Crystal record: PtCuGa2 (I-4m2)

PtCuGa2 was built from CoCuAl2 (Imm2) by replacing Al by Ga, then replacing Co by Pt.

How was it computed?
Structure relaxed by r2SCAN in our DFT code. Also run on that structure: RPA@r2SCAN (VASP). Relaxed separately: the hybrid HSE06 (our DFT code) and PBEsol (our DFT code).

Computing times, on virtual CPUs of a shared AMD EPYC server
Method | k-points | One run
r2SCAN (our DFT code) | 10×10×10 | 54 s on 1 CPU
r2SCAN (VASP) | 10×10×10 | not given
PBEsol (our DFT code) | 10×10×10 | 36 s on 1 CPU
SCAN (VASP) | 10×10×10 | not given
SCAN+rVV10 (VASP) | 10×10×10 | not given
HSE06 (our DFT code) | 8×8×8 | 56 s on 4 CPUs
RPA@r2SCAN (VASP) | n/a | not given
One run is the wall time to compute the 4-atom cell from scratch, at fixed geometry with those k-points, plus any analysis of its bands, orbitals and charges, which differs between methods. The RPA's time for a cell covers about twenty starts of its program, on the primitive cell and several k-meshes, which count as one run.

The RPA's numerical error is about 5 meV per atom in a crystal with a clear gap and 15 in one without, or at times three times that, so it doesn't resolve smaller differences. HSE06 tends to make a metal's bands too wide and its moments too large, so a GGA is often nearer to measurement. The density of states is a broadened average over interpolated bands, and can be 20% or more from the value at the Fermi level itself.

Where are the atoms?
data_PtCuGa2
_symmetry_space_group_name_H-M 'I-4m2'
_symmetry_Int_Tables_number 119
_cell_length_a 3.776
_cell_length_b 3.776
_cell_length_c 7.86
_cell_angle_alpha 90
_cell_angle_beta 90
_cell_angle_gamma 90
loop_
_atom_site_label
_atom_site_fract_x
_atom_site_fract_y
_atom_site_fract_z
Ga1 0 0 0.5
Ga2 0.5 0 0.25
Pt1 0 0 0
Cu1 0 0.5 0.25

What does the calculation predict?
Property | r2SCAN | HSE06 | PBEsol | RPA@r2SCAN
Formation energy (eV/atom) | −0.338 | −0.443 | −0.354 | −0.372
Volume per atom (Å³) | 14.01 | 14.16 | 13.88 | n/a
Bulk modulus (GPa) | n/a | 147 | 157 | n/a
Density of states at E_F (states/eV per atom) | 0.23 | 0.17 | 0.25 | n/a
Shear modulus (GPa) | n/a | 38 | 34 | n/a
Debye temperature from elasticity (K) | n/a | 251 | 236 | n/a
Highest phonon at Γ (cm⁻¹) | 203 | 202 | 206 | n/a

It has no band gap in r2SCAN. It has none in HSE06 either.

What is known of its stability?
At 0 K, r2SCAN finds no imaginary vibration at the zone centre.